Hexagonal HfFePd from first principles

The starting structure is that of HfPtGa (P-62c), with Ga replaced by Fe, and Pt replaced by Pd.

Method
VASP relaxed the atoms and the lattice in PBE, with PBE PAW potentials (Fe_pv, Pd, Hf_pv), a 520 eV cutoff, Gaussian smearing of 0.1 eV and 4×4×4 k-points along the computed cell's own vectors. The spins are collinear and spin–orbit coupling is left out, so no moment has an orbital part. An atom's moment is the part within a sphere round it, so the atoms' moments needn't add up to the cell's. In a test, such moments on V to Ni lay typically 0.2 to 0.4 μB from measured ordered moments. In a test, a search of spin orders like the one below ended with antiparallel spins for three in four known antiferromagnets, and with parallel ones for seven in eight ferromagnets.

Computing times, on virtual CPUs of a shared Intel Xeon server
Method | k-points | Work | Runs | Total CPU time
PBE (VASP) | 4×4×4 | 1 cell of 18 atoms, relaxed | 5 | 2.7 h
A total includes any relaxation, mostly from another method's geometry, and further runs for band edges, spin states, other properties or references, whose cells and meshes can differ.

A machine-learned potential finds that the relaxed structure, once disturbed, distorts and gains about 15 meV per atom or more. The PBE formation energy is against the pure elements, each relaxed by the same method, and has no fitted corrections. In a test on known compounds, such values lay typically 0.05 eV per atom from measured enthalpies, and over 0.18 in one case of ten. It doesn't show whether the crystal is stable against other compounds.

Structure
The crystal is hexagonal (P-62c). Its 18-atom cell in POSCAR format:
HfFePd
1.0
7.1897 0 0
-3.5949 6.2265 0
0 0 6.6412
Fe Pd Hf
6 6 6
Direct
0.272 0 0
0.272 0 0.5
0 0.272 0.5
0 0.272 0
0.728 0.728 0
0.728 0.728 0.5
0.6667 0.3333 0.5391
0 0 0.75
0.6667 0.3333 0.9609
0.3333 0.6667 0.0391
0.3333 0.6667 0.4609
0 0 0.25
0.4061 0.3691 0.25
0.5939 0.963 0.75
0.3691 0.4061 0.75
0.037 0.6309 0.75
0.963 0.5939 0.25
0.6309 0.037 0.25

Spin moments in μB, in the same order of atoms:
PBE: 2.52 2.52 2.52 2.52 2.52 2.52 0.02 0.16 0.02 0.02 0.02 0.16 −0.31 −0.31 −0.31 −0.31 −0.31 −0.31

Results
Property | Method and value
Net spin moment of the 18-atom cell | PBE gives 13.03 μB
Formation energy | PBE gives −0.250 eV/atom
Volume | PBE gives 16.52 Å³ per atom

In PBE the state given has parallel spins, and no gap or one of under 0.1 eV. Its spins started with sizes of 3 μB on Fe. The crystal was first relaxed from a start with parallel spins, and two other patterns of signs were then tried at that geometry. The first state is the one given. The nearest other had antiparallel spins that don't cancel, with a net moment of 4.00 μB for this cell, and lay 71 meV per atom of Fe above it. An order that wasn't tried may lie lower. The relaxation kept the symmetry of the atoms and their starting spins. Any distortions of under 0.02 Å were then averaged out.